Relaxed structures: FeCoB2

Films of FeCoB2 with (010) faces were cut to different thicknesses. Each has the bulk's composition, and bare surfaces. Indices refer to the conventional cell of the ordered crystal (P21/m). The in-plane lattice was held at the bulk's, and all atoms relaxed.

The (010) surface of FeCoB2 (P21/m), 4.5 Å film, spin-polarized, relaxed in PBE:
12
Lattice="5.2725 0 0 -0.0475 3.9558 0 0 0 16.0103" pbc="T T F"
Co 1.7 0.43 6.52
B 2.386 2.414 6.535
Fe 4.322 1.535 6.574
B 5.043 3.536 6.569
B 0.276 0.54 8.005
B 2.772 1.417 8.005
Fe 0.929 2.505 8.005
Co 3.505 3.449 8.005
Fe 4.322 1.535 9.437
B 5.043 3.536 9.442
Co 1.7 0.43 9.49
B 2.386 2.414 9.475

The (010) surface of FeCoB2 (P21/m), 6.0 Å film, spin-polarized, relaxed in PBE:
16
Lattice="5.2725 0 0 -0.0475 3.9558 0 0 0 17.5155" pbc="T T F"
B 2.333 2.433 6.542
Co 1.693 0.436 6.557
Fe 4.338 1.527 6.556
B 5.086 3.487 6.564
Co 3.529 3.456 7.926
B 0.239 0.49 8.008
B 2.771 1.468 7.98
Fe 0.923 2.483 8.049
Fe 4.302 1.473 9.466
B 2.454 2.488 9.536
B 4.986 3.466 9.507
Co 1.696 0.5 9.589
B 0.139 0.468 10.951
B 2.892 1.523 10.973
Fe 0.887 2.429 10.96
Co 3.532 3.52 10.959

The (010) surface of FeCoB2 (P21/m), 7.5 Å film, spin-polarized, relaxed in PBE:
20
Lattice="5.2725 0 0 -0.0475 3.9558 0 0 0 19.0207" pbc="T T F"
Fe 4.339 1.538 6.544
Co 1.691 0.436 6.578
B 2.329 2.434 6.551
B 5.08 3.505 6.559
Co 3.544 3.457 7.932
B 0.215 0.505 8.016
B 2.798 1.467 7.983
Fe 0.91 2.484 8.049
Co 1.709 0.488 9.51
Fe 4.29 1.472 9.51
B 2.467 2.446 9.51
B 5.01 3.506 9.51
B 0.215 0.505 11.004
B 2.798 1.467 11.038
Fe 0.91 2.484 10.972
Co 3.544 3.457 11.088
Co 1.691 0.436 12.443
Fe 4.339 1.538 12.476
B 2.329 2.434 12.47
B 5.08 3.505 12.462

The (010) surface of FeCoB2 (P21/m), 9.0 Å film, spin-polarized, relaxed in PBE:
24
Lattice="5.2725 0 0 -0.0475 3.9558 0 0 0 20.5258" pbc="T T F"
Fe 4.334 1.532 6.55
B 2.347 2.429 6.549
Co 1.692 0.429 6.564
B 5.066 3.506 6.557
Co 3.537 3.457 7.948
B 0.218 0.493 8.011
B 2.792 1.462 7.985
Fe 0.908 2.476 8.033
Co 1.697 0.49 9.519
Fe 4.306 1.476 9.504
B 2.448 2.451 9.51
B 5.03 3.492 9.516
B 0.195 0.464 11.01
B 2.777 1.505 11.015
Fe 0.919 2.48 11.022
Co 3.528 3.466 11.007
Fe 4.317 1.48 12.493
B 2.433 2.494 12.54
B 5.007 3.463 12.515
Co 1.688 0.499 12.578
B 0.159 0.45 13.969
B 2.878 1.527 13.976
Fe 0.891 2.424 13.976
Co 3.533 3.527 13.962
